Relaxed structures: Cu3InO6

In Cu3InO6, one Cu atom in 9 (4-fold site) was replaced by Zn, Ag or Cd. All runs used one cell of 30 atoms, in which the atoms and the lattice relaxed.

Cu3InO6 (Cmmm), spin-polarized, relaxed in r2SCAN:
{"group": "Cmmm", "cell": {"a": 6.862, "b": 9.666, "c": 3.137}, "sites": [["Cu", "2a", 0, 0, 0], ["Cu", "4f", 0.25, 0.25, 0.5], ["In", "2b", 0, 0.5, 0], ["O", "4j", 0, 0.3471, 0.5], ["O", "8p", 0.1944, 0.1262, 0]]}

Cu3InO6 (started in Cmmm), spin-polarized, relaxed in HSE06:
{"group": "C2/m", "cell": {"a": 6.856, "b": 9.628, "c": 3.126, "beta": 90.01}, "sites": [["Cu", "2a", 0, 0, 0], ["Cu", "4f", 0.25, 0.25, 0.5], ["In", "2b", 0, 0.5, 0], ["O", "4h", 0, 0.3475, 0.5], ["O", "8j", 0.1934, 0.1265, 0.9998]]}

Zn substituting for Cu (4-fold site) in Cu3InO6 (Cmmm), 1 in 9, spin-polarized, relaxed in r2SCAN:
{"group": "C2/m", "cell": {"a": 9.317, "b": 9.693, "c": 7.578, "beta": 113.43}, "sites": [["Cu", "4e", 0.25, 0.25, 0], ["Cu", "4i", 0.1674, 0.5, 0.6648], ["Cu", "8j", 0.0816, 0.2508, 0.3346], ["In", "2b", 0, 0.5, 0], ["In", "4i", 0.1663, 0, 0.6697], ["O", "4h", 0, 0.1537, 0.5], ["O", "8j", 0.0677, 0.1301, 0.8664], ["O", "8j", 0.1034, 0.3752, 0.7954], ["O", "8j", 0.1645, 0.3461, 0.1663], ["O", "8j", 0.2321, 0.3739, 0.5362], ["Zn", "2a", 0, 0, 0]]}

Zn substituting for Cu (4-fold site) in Cu3InO6 (Cmmm), 1 in 9, spin-polarized, relaxed in PBEsol (doubtful):
{"group": "C2/m", "cell": {"a": 9.325, "b": 9.614, "c": 7.568, "beta": 113.04}, "sites": [["Cu", "4e", 0.25, 0.25, 0], ["Cu", "4i", 0.1673, 0.5, 0.665], ["Cu", "8j", 0.0811, 0.2512, 0.3346], ["In", "2b", 0, 0.5, 0], ["In", "4i", 0.1685, 0, 0.6669], ["O", "4h", 0, 0.1569, 0.5], ["O", "8j", 0.0699, 0.1319, 0.8642], ["O", "8j", 0.1041, 0.3741, 0.7978], ["O", "8j", 0.1631, 0.3425, 0.1669], ["O", "8j", 0.2315, 0.372, 0.5344], ["Zn", "2a", 0, 0, 0]]}

Zn substituting for Cu (4-fold site) in Cu3InO6 (Cmmm), 1 in 9, spin-polarized, relaxed in HSE06:
{"group": "C2/m", "cell": {"a": 9.303, "b": 9.665, "c": 7.575, "beta": 113.56}, "sites": [["Cu", "4e", 0.25, 0.25, 0], ["Cu", "4i", 0.1674, 0.5, 0.6656], ["Cu", "8j", 0.0819, 0.251, 0.3344], ["In", "2b", 0, 0.5, 0], ["In", "4i", 0.1674, 0, 0.6666], ["O", "4h", 0, 0.1528, 0.5], ["O", "8j", 0.0666, 0.1303, 0.8669], ["O", "8j", 0.1036, 0.3746, 0.795], ["O", "8j", 0.1651, 0.3474, 0.1665], ["O", "8j", 0.2319, 0.3736, 0.5379], ["Zn", "2a", 0, 0, 0]]}

Ag substituting for Cu (4-fold site) in Cu3InO6 (Cmmm), 1 in 9, spin-polarized, relaxed in r2SCAN:
{"group": "C2/m", "cell": {"a": 9.362, "b": 9.732, "c": 7.636, "beta": 113.83}, "sites": [["Ag", "2a", 0, 0, 0], ["Cu", "4e", 0.25, 0.25, 0], ["Cu", "4i", 0.169, 0.5, 0.6669], ["Cu", "8j", 0.0816, 0.252, 0.3357], ["In", "2b", 0, 0.5, 0], ["In", "4i", 0.1705, 0, 0.6609], ["O", "4h", 0, 0.1531, 0.5], ["O", "8j", 0.0701, 0.1319, 0.8603], ["O", "8j", 0.1042, 0.3758, 0.7955], ["O", "8j", 0.1637, 0.3471, 0.1669], ["O", "8j", 0.2326, 0.3739, 0.5383]]}

Ag substituting for Cu (4-fold site) in Cu3InO6 (Cmmm), 1 in 9, spin-polarized, relaxed in PBEsol (doubtful):
{"group": "C2/m", "cell": {"a": 9.357, "b": 9.657, "c": 7.591, "beta": 112.88}, "sites": [["Ag", "2a", 0, 0, 0], ["Cu", "4e", 0.25, 0.25, 0], ["Cu", "4i", 0.1695, 0.5, 0.6683], ["Cu", "8j", 0.0813, 0.2528, 0.3363], ["In", "2b", 0, 0.5, 0], ["In", "4i", 0.1718, 0, 0.6598], ["O", "4h", 0, 0.1564, 0.5], ["O", "8j", 0.0716, 0.1345, 0.86], ["O", "8j", 0.1061, 0.3743, 0.7998], ["O", "8j", 0.1626, 0.3436, 0.1689], ["O", "8j", 0.2315, 0.3722, 0.5359]]}

Ag substituting for Cu (4-fold site) in Cu3InO6 (Cmmm), 1 in 9, spin-polarized, relaxed in HSE06:
{"group": "C2/m", "cell": {"a": 9.336, "b": 9.693, "c": 7.612, "beta": 113.75}, "sites": [["Ag", "2a", 0, 0, 0], ["Cu", "4e", 0.25, 0.25, 0], ["Cu", "4i", 0.1683, 0.5, 0.6666], ["Cu", "8j", 0.0815, 0.2518, 0.3353], ["In", "2b", 0, 0.5, 0], ["In", "4i", 0.1709, 0, 0.66], ["O", "4h", 0, 0.1527, 0.5], ["O", "8j", 0.0691, 0.1321, 0.8614], ["O", "8j", 0.1041, 0.3753, 0.795], ["O", "8j", 0.164, 0.3472, 0.1666], ["O", "8j", 0.2319, 0.3736, 0.5385]]}

Cd substituting for Cu (4-fold site) in Cu3InO6 (Cmmm), 1 in 9, spin-polarized, relaxed in r2SCAN:
{"group": "C2/m", "cell": {"a": 9.386, "b": 9.772, "c": 7.678, "beta": 114.14}, "sites": [["Cd", "2a", 0, 0, 0], ["Cu", "4e", 0.25, 0.25, 0], ["Cu", "4i", 0.169, 0.5, 0.6646], ["Cu", "8j", 0.0799, 0.2533, 0.3373], ["In", "2b", 0, 0.5, 0], ["In", "4i", 0.1713, 0, 0.661], ["O", "4h", 0, 0.1536, 0.5], ["O", "8j", 0.0718, 0.1364, 0.8561], ["O", "8j", 0.106, 0.3772, 0.7951], ["O", "8j", 0.1618, 0.3467, 0.1669], ["O", "8j", 0.2329, 0.3739, 0.5377]]}

Cd substituting for Cu (4-fold site) in Cu3InO6 (Cmmm), 1 in 9, spin-polarized, relaxed in PBEsol (doubtful):
{"group": "C2/m", "cell": {"a": 9.396, "b": 9.687, "c": 7.692, "beta": 114.11}, "sites": [["Cd", "2a", 0, 0, 0], ["Cu", "4e", 0.25, 0.25, 0], ["Cu", "4i", 0.1744, 0.5, 0.671], ["Cu", "8j", 0.0775, 0.2555, 0.3389], ["In", "2b", 0, 0.5, 0], ["In", "4i", 0.175, 0, 0.6577], ["O", "4h", 0, 0.1572, 0.5], ["O", "8j", 0.076, 0.1393, 0.8534], ["O", "8j", 0.1153, 0.3764, 0.8063], ["O", "8j", 0.1569, 0.3433, 0.1731], ["O", "8j", 0.2304, 0.3725, 0.5357]]}

Cd substituting for Cu (4-fold site) in Cu3InO6 (Cmmm), 1 in 9, spin-polarized, relaxed in HSE06:
{"group": "C2/m", "cell": {"a": 9.369, "b": 9.744, "c": 7.667, "beta": 114.22}, "sites": [["Cd", "2a", 0, 0, 0], ["Cu", "4e", 0.25, 0.25, 0], ["Cu", "4i", 0.1689, 0.5, 0.6652], ["Cu", "8j", 0.0798, 0.2532, 0.3367], ["In", "2b", 0, 0.5, 0], ["In", "4i", 0.1721, 0, 0.6585], ["O", "4h", 0, 0.153, 0.5], ["O", "8j", 0.0707, 0.1363, 0.8568], ["O", "8j", 0.106, 0.3764, 0.7944], ["O", "8j", 0.1624, 0.3476, 0.1669], ["O", "8j", 0.233, 0.3738, 0.5393]]}
